Relaxed structures: Na2InGaSe4

In Na2InGaSe4, every Ga atom was replaced by Al or Sc. Each began in the structure of Na2InGaSe4, and the atoms and the lattice relaxed within its symmetry.

Na2InGaSe4 (I-4), relaxed in PBEsol (VASP):
{"group": "I-4", "cell": {"a": 6.72, "c": 9.913}, "sites": [["Ga", "2c", 0, 0.5, 0.25], ["In", "2b", 0, 0, 0.5], ["Na", "2a", 0, 0, 0], ["Na", "2d", 0, 0.5, 0.75], ["Se", "8g", 0.2034, 0.2636, 0.3692]]}

Na2InGaSe4 (I-4), relaxed in AM05 (Quantum ESPRESSO):
{"group": "I-4", "cell": {"a": 6.692, "c": 10.288}, "sites": [["Ga", "2c", 0, 0.5, 0.25], ["In", "2b", 0, 0, 0.5], ["Na", "2a", 0, 0, 0], ["Na", "2d", 0, 0.5, 0.75], ["Se", "8g", 0.2008, 0.2633, 0.3692]]}

Na2InGaSe4 (I-4), relaxed in OFR2 (VASP):
{"group": "I-4", "cell": {"a": 6.631, "c": 10.14}, "sites": [["Ga", "2c", 0, 0.5, 0.25], ["In", "2b", 0, 0, 0.5], ["Na", "2a", 0, 0, 0], ["Na", "2d", 0, 0.5, 0.75], ["Se", "8g", 0.2056, 0.2638, 0.3691]]}

Na2InGaSe4 (I-4), relaxed in N12-SX (VASP):
{"group": "I-4", "cell": {"a": 6.624, "c": 10.422}, "sites": [["Ga", "2c", 0, 0.5, 0.25], ["In", "2b", 0, 0, 0.5], ["Na", "2a", 0, 0, 0], ["Na", "2d", 0, 0.5, 0.75], ["Se", "8g", 0.2031, 0.2635, 0.3692]]}

Na2InAlSe4 (I-4), relaxed in AM05 (Quantum ESPRESSO):
{"group": "I-4", "cell": {"a": 6.687, "c": 10.246}, "sites": [["Al", "2c", 0, 0.5, 0.25], ["In", "2b", 0, 0, 0.5], ["Na", "2a", 0, 0, 0], ["Na", "2d", 0, 0.5, 0.75], ["Se", "8g", 0.1997, 0.2632, 0.3675]]}

Na2InAlSe4 (I-4), relaxed in OFR2 (VASP):
{"group": "I-4", "cell": {"a": 6.624, "c": 10.091}, "sites": [["Al", "2c", 0, 0.5, 0.25], ["In", "2b", 0, 0, 0.5], ["Na", "2a", 0, 0, 0], ["Na", "2d", 0, 0.5, 0.75], ["Se", "8g", 0.2047, 0.2639, 0.3675]]}

Na2InAlSe4 (I-4), relaxed in N12-SX (VASP):
{"group": "I-4", "cell": {"a": 6.614, "c": 10.369}, "sites": [["Al", "2c", 0, 0.5, 0.25], ["In", "2b", 0, 0, 0.5], ["Na", "2a", 0, 0, 0], ["Na", "2d", 0, 0.5, 0.75], ["Se", "8g", 0.2015, 0.264, 0.3675]]}

Na2InScSe4 (I-4), relaxed in PBEsol (VASP):
{"group": "I-4", "cell": {"a": 6.81, "c": 10.194}, "sites": [["In", "2b", 0, 0, 0.5], ["Na", "2a", 0, 0, 0], ["Na", "2d", 0, 0.5, 0.75], ["Sc", "2c", 0, 0.5, 0.25], ["Se", "8g", 0.2112, 0.2481, 0.3697]]}

Na2InScSe4 (I-4), relaxed in AM05 (Quantum ESPRESSO) (doubtful: it relaxed to a cell whose proportions differ from the given one's by over 8%):
{"group": "I-4", "cell": {"a": 6.714, "c": 10.917}, "sites": [["In", "2b", 0, 0, 0.5], ["Na", "2a", 0, 0, 0], ["Na", "2d", 0, 0.5, 0.75], ["Sc", "2c", 0, 0.5, 0.25], ["Se", "8g", 0.2073, 0.249, 0.3711]]}

Na2InScSe4 (I-4), relaxed in r2SCAN (GPAW):
{"group": "I-4", "cell": {"a": 6.737, "c": 10.697}, "sites": [["In", "2b", 0, 0, 0.5], ["Na", "2a", 0, 0, 0], ["Na", "2d", 0, 0.5, 0.75], ["Sc", "2c", 0, 0.5, 0.25], ["Se", "8g", 0.2107, 0.2488, 0.3715]]}

Na2InScSe4 (I-4), relaxed in OFR2 (VASP):
{"group": "I-4", "cell": {"a": 6.758, "c": 10.22}, "sites": [["In", "2b", 0, 0, 0.5], ["Na", "2a", 0, 0, 0], ["Na", "2d", 0, 0.5, 0.75], ["Sc", "2c", 0, 0.5, 0.25], ["Se", "8g", 0.2142, 0.2485, 0.3705]]}

Na2InScSe4 (I-4), relaxed in HSE06 (VASP) (doubtful: it relaxed to a cell whose proportions differ from the given one's by over 8%):
{"group": "I-4", "cell": {"a": 6.677, "c": 11.027}, "sites": [["In", "2b", 0, 0, 0.5], ["Na", "2a", 0, 0, 0], ["Na", "2d", 0, 0.5, 0.75], ["Sc", "2c", 0, 0.5, 0.25], ["Se", "8g", 0.2096, 0.2488, 0.3721]]}

Na2InScSe4 (I-4), relaxed in N12-SX (VASP) (doubtful: it relaxed to a cell whose proportions differ from the given one's by over 8%):
{"group": "I-4", "cell": {"a": 6.648, "c": 11.075}, "sites": [["In", "2b", 0, 0, 0.5], ["Na", "2a", 0, 0, 0], ["Na", "2d", 0, 0.5, 0.75], ["Sc", "2c", 0, 0.5, 0.25], ["Se", "8g", 0.2111, 0.249, 0.3722]]}

Na2InScSe4 (I-4), held on the lattice of Na2InGaSe4, relaxed in PBEsol (VASP):
{"group": "I-4", "cell": {"a": 6.72, "c": 9.914}, "sites": [["In", "2b", 0, 0, 0.5], ["Na", "2a", 0, 0, 0], ["Na", "2d", 0, 0.5, 0.75], ["Sc", "2c", 0, 0.5, 0.25], ["Se", "8g", 0.2174, 0.2482, 0.3696]]}

Na2InScSe4 (I-4), held on the lattice of Na2InGaSe4, relaxed in AM05 (Quantum ESPRESSO):
{"group": "I-4", "cell": {"a": 6.693, "c": 10.285}, "sites": [["In", "2b", 0, 0, 0.5], ["Na", "2a", 0, 0, 0], ["Na", "2d", 0, 0.5, 0.75], ["Sc", "2c", 0, 0.5, 0.25], ["Se", "8g", 0.2141, 0.2486, 0.3704]]}

Na2InScSe4 (I-4), held on the lattice of Na2InGaSe4, relaxed in r2SCAN (GPAW):
{"group": "I-4", "cell": {"a": 6.71, "c": 10.085}, "sites": [["In", "2b", 0, 0, 0.5], ["Na", "2a", 0, 0, 0], ["Na", "2d", 0, 0.5, 0.75], ["Sc", "2c", 0, 0.5, 0.25], ["Se", "8g", 0.2172, 0.2485, 0.3709]]}

Na2InScSe4 (I-4), held on the lattice of Na2InGaSe4, relaxed in OFR2 (VASP):
{"group": "I-4", "cell": {"a": 6.632, "c": 10.137}, "sites": [["In", "2b", 0, 0, 0.5], ["Na", "2a", 0, 0, 0], ["Na", "2d", 0, 0.5, 0.75], ["Sc", "2c", 0, 0.5, 0.25], ["Se", "8g", 0.22, 0.2489, 0.3708]]}

Na2InScSe4 (I-4), held on the lattice of Na2InGaSe4, relaxed in HSE06 (VASP):
{"group": "I-4", "cell": {"a": 6.644, "c": 10.403}, "sites": [["In", "2b", 0, 0, 0.5], ["Na", "2a", 0, 0, 0], ["Na", "2d", 0, 0.5, 0.75], ["Sc", "2c", 0, 0.5, 0.25], ["Se", "8g", 0.2166, 0.2485, 0.3715]]}

Na2InScSe4 (I-4), held on the lattice of Na2InGaSe4, relaxed in N12-SX (VASP):
{"group": "I-4", "cell": {"a": 6.623, "c": 10.424}, "sites": [["In", "2b", 0, 0, 0.5], ["Na", "2a", 0, 0, 0], ["Na", "2d", 0, 0.5, 0.75], ["Sc", "2c", 0, 0.5, 0.25], ["Se", "8g", 0.2178, 0.2487, 0.3716]]}
